Relaxed structures: Na2CuC2O6

In Na2CuC2O6, one Na atom in 8 was replaced by Mg, Mn or Ag. All runs used one cell of 44 atoms, in which the atoms and the lattice relaxed.

Na2CuC2O6 (P21/c), spin-polarized, relaxed in PBEsol:
{"group": "P2_1/c", "cell": {"a": 5.679, "b": 8.072, "c": 6.169, "beta": 115.21}, "sites": [["C", "4e", 0.1936, 0.7319, 0.8694], ["Cu", "2a", 0, 0, 0], ["Na", "4e", 0.3635, 0.0925, 0.6859], ["O", "4e", 0.0194, 0.2225, 0.118], ["O", "4e", 0.2131, 0.5745, 0.8253], ["O", "4e", 0.3779, 0.6686, 0.4031]]}

Mg substituting for Na in Na2CuC2O6 (P21/c), 1 in 8, spin-polarized, relaxed in PBEsol:
44
Lattice="2.947 -0.0409 5.6323 -0.0594 8.0109 -0.0262 -8.2595 0.0445 5.5273" pbc="T T T"
O -0.021 6.069 0.673
O 0.478 0.706 1.865
C 0.132 1.949 2.01
O 1.02 2.882 2.056
O -1.122 2.22 2.152
Cu -1.375 4.016 2.806
O -3.777 5.35 3.247
O -1.591 5.821 3.454
C -2.84 6.173 3.469
O -3.101 7.434 3.706
Na -5.491 7.331 3.775
Na 0.146 7.344 3.833
Na -4.2 3.261 4.471
Na 1.387 3.202 4.576
O -1.001 3.42 4.638
O -6.687 3.583 4.8
C -1.234 2.151 4.881
C -6.843 2.27 4.917
O -5.837 1.51 5.027
O -2.473 1.787 4.953
O -0.271 1.345 5.057
Cu -8.218 8.009 5.526
Cu -2.775 7.986 5.555
O -5.319 6.522 6.046
O 0.796 6.701 6.14
C -4.305 5.761 6.234
O -3.085 6.157 6.178
C 1.636 5.779 6.345
O -4.55 4.502 6.507
O 1.265 4.552 6.568
Mg -6.701 4.746 6.604
Na -1.181 4.712 6.627
Na -5.455 0.726 7.279
O -2.361 0.531 7.424
Na 0.082 0.709 7.351
C -2.551 1.803 7.692
O -3.777 2.194 7.824
O -1.567 2.588 7.837
Cu -4.009 3.988 8.429
O -6.444 5.4 8.575
C -5.495 6.188 8.947
O -4.267 5.797 8.981
O -5.758 7.404 9.295
O -5.109 1.792 10.529

Mn substituting for Na in Na2CuC2O6 (P21/c), 1 in 8, spin-polarized, relaxed in PBEsol:
44
Lattice="2.9386 -0.0359 5.6169 -0.0437 8.0734 -0.0273 -8.2487 0.0272 5.5186" pbc="T T T"
O -0.036 6.152 0.661
O 0.434 0.67 1.866
C 0.131 1.921 2.025
O -1.111 2.245 2.136
O 1.065 2.81 2.109
Cu -1.347 4.042 2.802
O -3.753 5.396 3.248
O -1.562 5.846 3.45
C -2.807 6.209 3.466
O -3.055 7.475 3.7
Na -5.461 7.375 3.752
Na 0.148 7.39 3.837
Na -4.198 3.29 4.47
Na 1.393 3.217 4.579
O -1.003 3.428 4.633
O -6.683 3.556 4.759
O -2.471 1.787 4.927
C -6.836 2.244 4.883
C -1.233 2.157 4.868
O -0.268 1.353 5.048
O -5.829 1.486 4.989
Cu -8.198 8.052 5.503
Cu -2.744 8.05 5.543
O -5.231 6.686 6.054
O 0.75 6.722 6.129
C -4.264 5.872 6.221
O -3.025 6.217 6.173
C 1.619 5.828 6.324
O -4.55 4.61 6.455
O 1.295 4.588 6.548
Mn -6.754 4.722 6.613
Na -1.161 4.753 6.608
Na -5.464 0.739 7.277
Na 0.083 0.718 7.347
O -2.36 0.56 7.406
C -2.552 1.836 7.655
O -3.781 2.235 7.752
O -1.569 2.618 7.816
Cu -4.012 4.021 8.374
O -6.438 5.409 8.622
C -5.48 6.211 8.947
O -4.252 5.822 8.962
O -5.742 7.437 9.267
O -5.112 1.772 10.5

Ag substituting for Na in Na2CuC2O6 (P21/c), 1 in 8, spin-polarized, relaxed in PBEsol:
44
Lattice="2.9825 0.0066 5.6376 -0.0075 8.0816 0.0133 -8.3091 0.0169 5.5056" pbc="T T T"
O -0.188 6.266 0.672
O 0.322 0.572 1.84
C 0.137 1.846 2.092
O -1.085 2.269 2.129
O 1.136 2.597 2.32
Cu -1.285 4.062 2.792
O -3.725 5.421 3.299
O -1.524 5.851 3.452
C -2.768 6.22 3.504
Na -5.441 7.343 3.779
O -2.995 7.491 3.751
Na 0.23 7.341 3.88
Na -4.244 3.32 4.504
O -6.669 3.459 4.509
Na 1.445 3.297 4.617
O -0.978 3.45 4.614
C -6.875 2.186 4.78
O -2.46 1.815 4.903
C -1.216 2.18 4.857
O -5.904 1.401 4.968
O -0.263 1.374 5.064
Cu -8.308 8.09 5.529
Cu -2.662 0.012 5.561
O -5.06 6.793 6.081
O -2.882 6.283 6.22
O 0.609 6.749 6.174
C -4.137 5.955 6.274
C 1.539 5.918 6.371
O -4.406 4.687 6.507
O 1.286 4.66 6.619
Na -1.121 4.793 6.645
Ag -6.89 4.72 6.674
Na -5.54 0.753 7.285
O -2.336 0.618 7.383
Na 0.105 0.78 7.373
C -2.558 1.891 7.623
O -3.799 2.267 7.669
O -1.597 2.688 7.826
Cu -4.032 4.056 8.322
O -6.426 5.437 8.994
O -4.215 5.852 8.964
C -5.444 6.232 9.103
O -5.643 7.509 9.338
O -5.128 1.814 10.512
